Computed properties of Cs2Y2Hg2Se3S3 (Cm)

This crystal was modelled from CsYHgSe3 (Cmcm) by replacing 50% of the Se by S in an ordered pattern.

Method
r2SCAN: meta-GGA DFT (VASP), gave the structure
PBE0@PBE: hybrid DFT (GPAW), at the r2SCAN geometry
PBEsol: plane-wave DFT (VASP), relaxed for itself

Computing times, on virtual CPUs of a shared AMD EPYC server
Method | k-points | One run
r2SCAN (VASP) | 7×7×3 | not given
r2SCAN (GPAW) | 7×7×3 | 13 min on 8 CPUs
PBEsol (VASP) | 7×7×3 | not given
MS2 (GPAW) | 7×7×3 | 15 min on 8 CPUs
PBE0@PBE (GPAW) | 4×4×2 | 9.5 min on 6 CPUs
One run is the wall time to compute the 12-atom cell from scratch, at fixed geometry with those k-points, plus any analysis of its bands, orbitals and charges, which differs between methods.

Spin-orbit coupling is left out of the properties listed below, though the crystal holds Hg. The formation energy's elemental references include the S8 molecule.

Structure
The crystal is monoclinic (Cm). Its primitive cell in extended XYZ format, in Å:
12
Lattice="1.0745 -4.0504 0 -7.1921 -4.0756 0.0342 0.0443 0.0117 -11.0144" pbc="T T T"
Se -6.207 -3.814 -2.708
Se 0.155 -4.294 -8.253
Se -1.337 -2.522 -0.462
S -4.87 -5.627 -10.477
S -4.869 -5.627 -5.953
S -1.154 -2.474 -5.047
Y -7.151 -4.065 -5.47
Y -7.105 -4.052 -10.966
Cs -2.84 -5.089 -2.871
Cs -3.237 -3.026 -8.176
Hg -0.197 -2.22 -2.757
Hg -5.872 -5.893 -8.214

Properties
Property | Method and value
Band gap (eV) | r2SCAN gives 2.03, PBE0@PBE gives 3.21, PBEsol gives 1.56
Formation energy (eV/atom) | r2SCAN gives −1.483, PBEsol gives −1.296
Volume per atom (Å³) | r2SCAN gives 30.76, PBEsol gives 29.43
Harmonic-mean electron mass (m_e) | r2SCAN gives 0.302, PBEsol gives 0.247

In r2SCAN the gap is direct; the valence edge is mainly Se p.

Stability
At 0 K, the machine-learned potential MACE-MPA-0 finds no imaginary vibration in a supercell of 24 atoms. Its r2SCAN energy of mixing from CsYHgSe3 and CsYHgS3 in the Cmcm structure is +7 meV/atom.